Crystal record: CoIn8 (P-62m)

The starting structure is a calculated one from the Alexandria database (agm002333666).

Method
The geometry is from r2SCAN (our DFT code, 500 eV cutoff) under symmetry constraints. Single-point runs followed with the hybrid HSE06 (our DFT code). Values from PBEsol (our DFT code) and the machine-learned potential PET-OMat-S follow a separate relaxation.

Computing times, on virtual CPUs of a shared AMD EPYC server
Method | k-points | One run
r2SCAN (our DFT code) | 5×5×9 | 74 s on 1 CPU
r2SCAN (VASP) | 5×5×9 | not given
PBEsol (our DFT code) | 5×5×9 | 41 s on 1 CPU
r2SCAN (our DFT code, second run) | 5×5×9 | 52 s on 1 CPU
HSE06 (our DFT code) | 5×5×9 | 71 s on 8 CPUs
HISS (our DFT code) | 5×5×9 | 64 s on 8 CPUs
PET-OMat-S | n/a | under 1 s on 1 CPU
PBEsol+DMFT (w2dynamics) | 8×6×6 | not given
One run is the wall time to compute the 9-atom cell from scratch, at fixed geometry with those k-points, plus any analysis of its bands, orbitals and charges, which differs between methods. DMFT's k-points and times are for primitive cells, which can have fewer atoms, and one run covers its bands and all the iterations of its loop.

The properties listed below are for a state with no moment on Co. HSE06 tends to make a metal's bands too wide and its moments too large, so a GGA is often nearer to measurement. The density of states is a broadened average over interpolated bands, and can be 20% or more from the value at the Fermi level itself.

Structure
The crystal is hexagonal (P-62m). Its primitive cell in POSCAR format:
CoIn8
1.0
7.7844 0 0
-3.8922 6.7415 0
0 0 4.0128
Co In
1 8
Direct
0 0 0
0.3333 0.6667 0.5
0.6667 0.3333 0.5
0.3532 0 0
0.6468 0.6468 0
0 0.3532 0
0.7643 0 0.5
0.2357 0.2357 0.5
0 0.7643 0.5

Properties
Property | Method and value
Formation energy (eV/atom) | r2SCAN gives 0.042, PBEsol gives 0.032, PET-OMat-S gives 0.056
Volume per atom (Å³) | r2SCAN gives 23.40, PBEsol gives 22.78, PET-OMat-S gives 24.56
Bulk modulus (GPa) | PBEsol gives 55
Density of states at E_F (states/eV per atom) | r2SCAN gives 0.43, HSE06 gives 0.36, PBEsol gives 0.44
Shear modulus (GPa) | PBEsol gives 14
Debye temperature from elasticity (K) | PBEsol gives 157
Highest phonon at Γ (cm⁻¹) | PBEsol gives 184, PET-OMat-S gives 154

It has no band gap in r2SCAN, and the states at the Fermi level are mainly In p and Co d. It has none in HSE06 or HISS either. Dynamical mean-field theory (PBEsol+DMFT in w2dynamics; U = 7.3 eV and J = 0.88 eV on Co d) describes the paramagnet at 600 K. Such results depend on U and J. The paramagnet is a Fermi liquid. It has a mass enhancement of 1.2 and no large unscreened d moment.

Stability
At 0 K, PBEsol finds no imaginary vibration at the zone centre, though PET-OMat-S finds almost no stiffness against one strain. In r2SCAN it is unstable against its elements.